Relaxed structures: Hf2CO

Films of Hf2CO with (10-10) faces were cut to different thicknesses. Each has the bulk's composition, and bare surfaces. Indices refer to the conventional cell of the ordered crystal (R-3m). On the cubic axes of the simpler crystal in which C and O aren't told apart, (10-10) is of the type {211}. The in-plane lattice was held at the bulk's, and all atoms relaxed.

The (10-10) surface of Hf2CO (R-3m), 3.7 Å film, relaxed in PBEsol:
16
Lattice="15.9149 0 0 0 3.2288 0 0 0 15.796" pbc="T T F"
Hf 9.458 1.614 5.985
Hf 5.785 0 6.701
O 7.684 1.614 6.883
O 13.623 1.614 6.915
C 4.439 1.614 6.989
C 10.47 0 7.05
Hf 2.279 1.614 7.385
Hf 14.681 0 7.835
Hf 11.844 1.614 7.961
Hf 8.331 0 8.411
C 0.14 1.614 8.746
C 6.171 0 8.807
O 2.926 0 8.914
O 12.902 0 8.881
Hf 4.825 1.614 9.095
Hf 1.152 0 9.811

The (10-10) surface of Hf2CO (R-3m), 4.7 Å film, relaxed in PBEsol:
20
Lattice="15.9149 0 0 0 3.2288 0 0 0 16.728" pbc="T T F"
O 13.901 1.614 6.159
Hf 8.953 1.614 6.658
Hf 15.033 0 6.935
C 10.421 0 7.027
Hf 2.041 1.614 7.154
C 4.355 1.614 7.259
Hf 12.011 1.614 7.296
Hf 5.698 0 7.41
O 13.425 0 8.231
C 0 1.614 8.364
O 7.957 1.614 8.364
O 2.49 0 8.497
Hf 10.217 0 9.318
Hf 3.904 1.614 9.432
C 11.56 1.614 9.469
Hf 13.874 1.614 9.574
C 5.493 0 9.701
Hf 0.882 0 9.794
Hf 6.962 1.614 10.07
O 2.014 1.614 10.569

The (10-10) surface of Hf2CO (R-3m), 5.6 Å film, relaxed in PBEsol:
24
Lattice="15.9149 0 0 0 3.2288 0 0 0 17.66" pbc="T T F"
C 5.336 1.614 6.561
Hf 1.237 1.614 6.74
Hf 9.208 1.614 6.719
O 13.478 1.614 6.875
Hf 6.423 0 7.239
C 10.519 0 7.402
O 2.556 0 7.506
Hf 14.599 0 7.501
Hf 3.999 1.614 8.129
Hf 11.831 1.614 8.22
O 7.979 1.614 8.389
C 0.047 1.614 8.465
C 5.258 0 9.195
O 13.241 0 9.271
Hf 9.389 0 9.44
Hf 1.306 0 9.532
O 2.749 1.614 10.154
Hf 6.621 1.614 10.159
C 10.701 1.614 10.258
Hf 14.797 1.614 10.421
O 7.742 0 10.785
Hf 4.068 0 10.92
Hf 12.012 0 10.941
C 15.884 0 11.099
